Relaxed structures: Ge2BiSbTe5

In Ge2BiSbTe5, every Sb atom was replaced by Ga or In. Each began in the structure of Ge2BiSbTe5, and the atoms and the lattice relaxed within its symmetry.

Ge2BiGaTe5 (R3m), held on the lattice of Ge2BiSbTe5, relaxed in rev-vdW-DF2 (VASP):
{"group": "R3m", "cell": {"a": 4.262, "c": 53.66}, "sites": [["Bi", "3a", 0, 0, 0.9023], ["Ga", "3a", 0, 0, 0.311], ["Ge", "3a", 0, 0, 0.0894], ["Ge", "3a", 0, 0, 0.4931], ["Te", "3a", 0, 0, 0.0023], ["Te", "3a", 0, 0, 0.2], ["Te", "3a", 0, 0, 0.396], ["Te", "3a", 0, 0, 0.6071], ["Te", "3a", 0, 0, 0.7989]]}
